Magnetic moments of NaCoNbO4 (P4322)

The starting structure is that of LiCoNbO4 (P4322), with Li replaced by Na.

Method
VASP relaxed the atoms and the lattice in PBE+U, with PBE PAW potentials (O, Na_pv, Co, Nb_pv), a 520 eV cutoff, Gaussian smearing of 0.05 eV, U = 3.32 eV on Co d and 4×4×3 k-points along the computed cell's own vectors. r2SCAN was run once at that geometry, with no U, from the same starting spins. The spins are collinear and spin–orbit coupling is left out, so no moment has an orbital part. An atom's moment is the part within a sphere round it, so the atoms' moments needn't add up to the cell's. In a test, such moments on V to Ni lay typically 0.2 to 0.4 μB from measured ordered moments. In a test, a search of spin orders like the one below ended with antiparallel spins for three in four known antiferromagnets, and with parallel ones for seven in eight ferromagnets.

Computing times, on virtual CPUs of a shared server
Method | k-points | Work | Runs | Total CPU time
PBE+U (VASP) | 4×4×3 | 1 cell of 28 atoms, relaxed | 5 | 3.9 h
r2SCAN (VASP) | 4×4×3 | 1 cell of 28 atoms, fixed geometry | 1 | 63 min
A total includes any relaxation, mostly from another method's geometry, and further runs for band edges, spin states, other properties or references, whose cells and meshes can differ.

The PBE+U formation energy is against the pure elements, each relaxed by the same method but with no U on Co. It includes the fitted corrections of Wang et al. (2021) that the Materials Project uses: −0.687 eV for each O and −1.638 eV for each Co. In a test on known compounds, such values lay typically 0.05 eV per atom from measured enthalpies, and over 0.18 in one case of ten. It doesn't show whether the crystal is stable against other compounds.

Structure
The crystal is tetragonal (P4322). Its 28-atom cell in POSCAR format:
NaCoNbO4
1.0
6.3775 0 0
0 6.3775 0
0 0 8.6389
O Na Co Nb
16 4 4 4
Direct
0.2839 0.9838 0.0224
0.7161 0.9838 0.9776
0.0162 0.7161 0.7276
0.9838 0.7161 0.2724
0.0162 0.2839 0.7724
0.9838 0.2839 0.2276
0.2839 0.0162 0.4776
0.7161 0.0162 0.5224
0.4822 0.7246 0.7688
0.5178 0.7246 0.2312
0.2754 0.5178 0.9812
0.7246 0.5178 0.0188
0.2754 0.4822 0.5188
0.7246 0.4822 0.4812
0.5178 0.2754 0.2688
0.4822 0.2754 0.7312
0.2287 0 0.75
0.7713 0 0.25
0 0.7713 0
0 0.2287 0.5
0.2658 0.2658 0.125
0.7342 0.2658 0.875
0.2658 0.7342 0.375
0.7342 0.7342 0.625
0.5 0.7801 0
0.2199 0.5 0.75
0.7801 0.5 0.25
0.5 0.2199 0.5

Spin moments in μB, in the same order of atoms:
PBE+U: 0.02 −0.02 0.02 −0.02 −0.02 0.02 −0.02 0.02 0.03 −0.03 0.03 −0.03 −0.03 0.03 0.03 −0.03 0.00 0.00 0.00 0.00 2.71 −2.71 −2.71 2.71 0.00 0.00 0.00 0.00
r2SCAN: 0.04 −0.04 0.04 −0.04 −0.04 0.04 −0.04 0.04 0.04 −0.04 0.04 −0.04 −0.04 0.04 0.04 −0.04 0.00 0.00 0.00 0.00 2.66 −2.66 −2.66 2.66 0.00 0.00 0.00 0.00

Results
Net spin moment of the 28-atom cell: PBE+U gives 0.00 μB, r2SCAN gives 0.00 μB
Formation energy: PBE+U gives −2.348 eV/atom
Volume: PBE+U gives 12.55 Å³ per atom

In PBE+U the state given has antiparallel spins that cancel, and a gap at the computed k-points. Its spins started with sizes of 4 μB on Co. The crystal was first relaxed from a start with parallel spins, and two other patterns of signs were then tried at that geometry. The lower lay 3 meV per atom of Co below the first state, so it was relaxed in its turn and is the one given. The first had parallel spins, with a net moment of 12.00 μB for this cell. So small a difference leaves the true order open. The relaxation kept the symmetry of the atoms and their starting spins. Any distortions of under 0.02 Å were then averaged out.